Computed properties of Mg3Cu4Sn (I4/mmm)

Mg3Cu4Sn was derived from Mg3Pd4Al (I4/mmm) by replacing Pd by Cu, then replacing Al by Sn.

r2SCAN: meta-GGA DFT, gave the structure
HSE06: hybrid DFT, relaxed for itself
PBEsol: plane-wave DFT, relaxed for itself
PET-OMat-S: machine-learned potential, relaxed for itself

Computing times, on virtual CPUs of a shared AMD EPYC server
Method | k-points | One run
r2SCAN | 8×8×8 | 42 s on 1 CPU
PBEsol | 8×8×8 | 40 s on 1 CPU
r2SCAN+SOC | 8×8×8 | 63 s on 2 CPUs
HSE06 | 7×7×7 | 29 s on 8 CPUs
PET-OMat-S | n/a | under 1 s on 1 CPU
One run is the wall time to compute the 8-atom cell from scratch, at fixed geometry with those k-points, plus any analysis of its bands, orbitals and charges, which differs between methods.

r2SCAN: This metal's shear constants change too much with the k-mesh or smearing to give. HSE06 tends to make a metal's bands too wide and its moments too large, so a GGA is often nearer to measurement. The density of states is a broadened average over interpolated bands, and can be 20% or more from the value at the Fermi level itself.

The crystal is tetragonal (I4/mmm). Its primitive cell in POSCAR format:
Mg3Cu4Sn
1.0
0 -4.3744 0
-4.3744 0 0
2.1872 -2.1872 -6.4643
Mg Sn Cu
3 1 4
Direct
0 0 0
0.2497 0.7503 0.5007
0.7503 0.2497 0.4993
0.5 0.5 0
0.6283 0.8717 0.7435
0.3717 0.1283 0.2565
0.1283 0.3717 0.7435
0.8717 0.6283 0.2565

Property | Method and value
Formation energy (eV/atom) | r2SCAN gives −0.055, HSE06 gives −0.112, PBEsol gives −0.072, PET-OMat-S gives −0.088
Volume per atom (Å³) | r2SCAN gives 15.46, HSE06 gives 15.91, PBEsol gives 15.31, PET-OMat-S gives 15.86
Bulk modulus (GPa) | r2SCAN gives 84, HSE06 gives 75, PBEsol gives 85, PET-OMat-S gives 74
Density of states at E_F (states/eV per atom) | r2SCAN gives 0.24, HSE06 gives 0.21, PBEsol gives 0.25
Highest phonon at Γ (cm⁻¹) | HSE06 gives 280, PBEsol gives 298, PET-OMat-S gives 280

It has no band gap in r2SCAN. It has none in HSE06 either.

At 0 K, HSE06 finds no imaginary vibration at the zone centre.